Relaxed structures: Zr2As2TeSe

In Zr2As2TeSe, a fraction x of the As atoms was replaced by P. Every composition used one cell of 12 atoms with 4 of these sites, and the atoms and the lattice relaxed.

Zr2As2TeSe (Imm2), relaxed in r2SCAN (our DFT code):
{"group": "Imm2", "cell": {"a": 3.702, "b": 5.348, "c": 13.266}, "sites": [["As", "4d", 0, 0.2603, 0.3765], ["Se", "2a", 0, 0, 0.0897], ["Te", "2a", 0, 0, 0.6686], ["Zr", "2b", 0, 0.5, 0.7501], ["Zr", "2b", 0, 0.5, 0.9999]]}

Zr2As2TeSe (Imm2), relaxed in PBEsol (our DFT code):
{"group": "Imm2", "cell": {"a": 3.635, "b": 5.309, "c": 13.096}, "sites": [["As", "4d", 0, 0.2395, 0.6236], ["Se", "2b", 0, 0.5, 0.9124], ["Te", "2b", 0, 0.5, 0.3294], ["Zr", "2a", 0, 0, 0.0001], ["Zr", "2a", 0, 0, 0.2497]]}

Zr2As2TeSe (Imm2), relaxed in LDA (VASP):
{"group": "Imm2", "cell": {"a": 3.616, "b": 5.284, "c": 13.024}, "sites": [["As", "4d", 0, 0.2394, 0.6235], ["Se", "2b", 0, 0.5, 0.9126], ["Te", "2b", 0, 0.5, 0.3293], ["Zr", "2a", 0, 0, 0.0001], ["Zr", "2a", 0, 0, 0.2497]]}

Zr2As2TeSe (Imm2), relaxed in MS-B86bl (VASP):
{"group": "Imm2", "cell": {"a": 3.674, "b": 5.341, "c": 13.258}, "sites": [["As", "4d", 0, 0.2395, 0.624], ["Se", "2b", 0, 0.5, 0.9108], ["Te", "2b", 0, 0.5, 0.3303], ["Zr", "2a", 0, 0, 0.0003], ["Zr", "2a", 0, 0, 0.2494]]}

Zr2As2TeSe (started in Imm2), relaxed in HSE06 (our DFT code):
{"group": "C2", "cell": {"a": 6.456, "b": 13.203, "c": 3.664, "beta": 124.56}, "sites": [["As", "4c", 0.237, 0.3763, 0.2372], ["Se", "2b", 0, 0.5894, 0.5], ["Te", "2b", 0, 0.169, 0.5], ["Zr", "2a", 0, 0.7503, 0], ["Zr", "2a", 0, 0.9999, 0]]}

Zr2As2TeSe (Imm2), relaxed in rev-vdW-DF2 (CP2K):
{"group": "Imm2", "cell": {"a": 3.709, "b": 5.412, "c": 13.257}, "sites": [["As", "4d", 0, 0.2421, 0.6232], ["Se", "2b", 0, 0.5, 0.9122], ["Te", "2b", 0, 0.5, 0.3301], ["Zr", "2a", 0, 0, 0.2503], ["Zr", "2a", 0, 0, 0.9997]]}

Zr4As3PTe2Se2 (P1), relaxed in PBEsol (our DFT code):
12
Lattice="3.6126 5.2606 0.0041 -3.6129 5.2608 0.004 -1.8063 -2.6254 6.5467" pbc="T T T"
Zr 0.013 5.248 0.021
Zr 3.6 5.246 0.023
As -1.806 1.373 1.618
As -1.806 3.892 1.624
P 1.806 3.932 1.629
As -1.806 6.703 1.619
Zr -0.012 -0.012 3.25
Zr 0.012 5.251 3.255
Te -3.615 2.619 4.328
Te 0.002 2.618 4.319
Se -1.805 -0.011 5.399
Se -1.807 5.251 5.398

Zr4As3PTe2Se2 (P1), relaxed in HSE06 (our DFT code):
12
Lattice="3.6423 5.2682 0.0007 -3.6426 5.2684 0.0006 -1.8211 -2.6336 6.5962" pbc="T T T"
Zr 0.013 5.259 0.018
Zr 3.629 5.255 0.019
As -1.821 1.387 1.634
As -1.821 3.885 1.631
P 1.82 3.914 1.635
As -1.821 6.725 1.631
Zr -0.012 -0.014 3.274
Zr 0.012 5.257 3.275
Te -3.644 2.621 4.376
Te 0.001 2.621 4.368
Se -1.821 -0.015 5.417
Se -1.822 5.256 5.414

Zr2AsPTeSe (Cm), relaxed in r2SCAN (our DFT code):
{"group": "Cm", "cell": {"a": 14.257, "b": 3.656, "c": 5.252, "beta": 111.53}, "sites": [["As", "2a", 0.1233, 0.5, 0.3971], ["P", "2a", 0.124, 0.5, 0.8693], ["Se", "2a", 0.41, 0.5, 0.405], ["Te", "2a", 0.3324, 0, 0.8272], ["Zr", "2a", 0.0026, 0, 0.9981], ["Zr", "2a", 0.2468, 0, 0.2421]]}

Zr2AsPTeSe (Cm), relaxed in PBEsol (our DFT code):
{"group": "Cm", "cell": {"a": 14.086, "b": 3.589, "c": 5.211, "beta": 111.56}, "sites": [["As", "2a", 0.123, 0.5, 0.3974], ["P", "2a", 0.1243, 0.5, 0.8708], ["Se", "2a", 0.4116, 0.5, 0.4063], ["Te", "2a", 0.3305, 0, 0.825], ["Zr", "2a", 0.0027, 0, 0.9976], ["Zr", "2a", 0.2465, 0, 0.2417]]}

Zr2AsPTeSe (Cm), relaxed in LDA (VASP):
{"group": "Cm", "cell": {"a": 14.011, "b": 3.572, "c": 5.191, "beta": 111.61}, "sites": [["As", "2a", 0.3769, 0, 0.603], ["P", "2a", 0.3758, 0, 0.1298], ["Se", "2a", 0.0881, 0, 0.5933], ["Te", "2a", 0.1695, 0.5, 0.1748], ["Zr", "2a", 0.2533, 0.5, 0.7581], ["Zr", "2a", 0.4972, 0.5, 0.0022]]}

Zr2AsPTeSe (Cm), relaxed in MS-B86bl (VASP):
{"group": "Cm", "cell": {"a": 14.252, "b": 3.631, "c": 5.24, "beta": 111.46}, "sites": [["As", "2a", 0.1236, 0.5, 0.3992], ["P", "2a", 0.1244, 0.5, 0.8696], ["Se", "2a", 0.4099, 0.5, 0.4044], ["Te", "2a", 0.3317, 0, 0.8259], ["Zr", "2a", 0.003, 0, 0.9985], ["Zr", "2a", 0.2461, 0, 0.2411]]}

Zr2AsPTeSe (Cm), relaxed in HSE06 (our DFT code):
{"group": "Cm", "cell": {"a": 14.18, "b": 3.618, "c": 5.221, "beta": 111.49}, "sites": [["As", "2a", 0.1232, 0.5, 0.3998], ["P", "2a", 0.1242, 0.5, 0.8671], ["Se", "2a", 0.4101, 0.5, 0.405], ["Te", "2a", 0.3319, 0, 0.8266], ["Zr", "2a", 0.0026, 0, 0.9982], ["Zr", "2a", 0.2466, 0, 0.242]]}

Zr2AsPTeSe (Cm), relaxed in rev-vdW-DF2 (CP2K):
{"group": "Cm", "cell": {"a": 14.271, "b": 3.66, "c": 5.307, "beta": 111.7}, "sites": [["As", "2a", 0.1226, 0.5, 0.3951], ["P", "2a", 0.1237, 0.5, 0.8734], ["Se", "2a", 0.4117, 0.5, 0.406], ["Te", "2a", 0.3312, 0, 0.8252], ["Zr", "2a", 0.0025, 0, 0.9974], ["Zr", "2a", 0.2469, 0, 0.2416]]}

Zr4AsP3Te2Se2 (P1), relaxed in PBEsol (our DFT code):
12
Lattice="3.567 5.1623 0.0033 -3.5668 5.1621 0.0034 -1.7835 -2.577 6.5487" pbc="T T T"
Zr -0.012 -0.014 0.051
Zr 0.012 5.151 0.056
P -1.783 1.385 1.621
P -1.783 3.772 1.626
P 1.783 3.854 1.628
As -1.784 6.584 1.618
Zr -0.011 -0.011 3.21
Zr 0.011 5.153 3.213
Te -3.565 2.57 4.344
Te -0.002 2.571 4.335
Se -1.784 -0.009 5.389
Se -1.782 5.152 5.39

Zr4AsP3Te2Se2 (P1), relaxed in HSE06 (our DFT code):
12
Lattice="3.5966 5.1717 0.0019 -3.5962 5.1714 0.0021 -1.7984 -2.5835 6.5941" pbc="T T T"
Zr -0.012 -0.013 0.05
Zr 0.013 5.162 0.053
P -1.798 1.405 1.635
P -1.798 3.763 1.635
P 1.798 3.842 1.637
As -1.798 6.604 1.63
Zr -0.011 -0.012 3.234
Zr 0.012 5.162 3.235
Te -3.595 2.574 4.389
Te -0.002 2.575 4.381
Se -1.799 -0.01 5.407
Se -1.798 5.16 5.407

Zr2P2TeSe (Imm2), relaxed in PBEsol (our DFT code):
{"group": "Imm2", "cell": {"a": 3.542, "b": 5.114, "c": 13.103}, "sites": [["P", "4d", 0, 0.2699, 0.3762], ["Se", "2a", 0, 0, 0.0892], ["Te", "2a", 0, 0, 0.6682], ["Zr", "2b", 0, 0.5, 0.7565], ["Zr", "2b", 0, 0.5, 0.9947]]}

Zr2P2TeSe (Imm2), relaxed in MS-B86bl (VASP):
{"group": "Imm2", "cell": {"a": 3.585, "b": 5.136, "c": 13.276}, "sites": [["P", "4d", 0, 0.2273, 0.376], ["Se", "2b", 0, 0.5, 0.0911], ["Te", "2b", 0, 0.5, 0.6667], ["Zr", "2a", 0, 0, 0.7571], ["Zr", "2a", 0, 0, 0.9943]]}

Zr2P2TeSe (Imm2), relaxed in HSE06 (our DFT code):
{"group": "Imm2", "cell": {"a": 3.572, "b": 5.125, "c": 13.188}, "sites": [["P", "4d", 0, 0.2276, 0.3762], ["Se", "2b", 0, 0.5, 0.0903], ["Te", "2b", 0, 0.5, 0.6672], ["Zr", "2a", 0, 0, 0.7564], ["Zr", "2a", 0, 0, 0.9949]]}

Zr2P2TeSe (Imm2), relaxed in rev-vdW-DF2 (CP2K):
{"group": "Imm2", "cell": {"a": 3.61, "b": 5.199, "c": 13.267}, "sites": [["P", "4d", 0, 0.2319, 0.6232], ["Se", "2b", 0, 0.5, 0.9109], ["Te", "2b", 0, 0.5, 0.3326], ["Zr", "2a", 0, 0, 0.0053], ["Zr", "2a", 0, 0, 0.2435]]}
